Relaxed structures: AlF3

In AlF3, every F atom was replaced by H or Cl. Each began in the structure of AlF3, and the atoms and the lattice relaxed within its symmetry.

AlF3 (Cmcm), relaxed in PBE (VASP):
{"group": "Cmcm", "cell": {"a": 7.03, "b": 12.171, "c": 7.258}, "sites": [["Al", "4b", 0, 0.5, 0], ["Al", "8d", 0.25, 0.25, 0], ["F", "4c", 0, 0.4877, 0.25], ["F", "8f", 0, 0.2116, 0.0192], ["F", "8g", 0.2342, 0.239, 0.75], ["F", "16h", 0.1841, 0.3947, 0.514]]}

AlH3 (Cmcm), relaxed in PBE (VASP):
{"group": "Cmcm", "cell": {"a": 6.527, "b": 11.124, "c": 6.599}, "sites": [["Al", "4b", 0, 0.5, 0], ["Al", "8d", 0.25, 0.25, 0], ["H", "4c", 0, 0.4554, 0.25], ["H", "8f", 0, 0.2139, 0.0561], ["H", "8g", 0.2062, 0.2134, 0.75], ["H", "16h", 0.191, 0.3978, 0.5513]]}

AlCl3 (Cmcm), relaxed in PBE (VASP):
{"group": "Cmcm", "cell": {"a": 8.815, "b": 14.938, "c": 8.929}, "sites": [["Al", "4b", 0, 0.5, 0], ["Al", "8d", 0.25, 0.25, 0], ["Cl", "4c", 0, 0.4473, 0.25], ["Cl", "8f", 0, 0.2112, 0.0634], ["Cl", "8g", 0.1987, 0.2054, 0.75], ["Cl", "16h", 0.1957, 0.3996, 0.559]]}
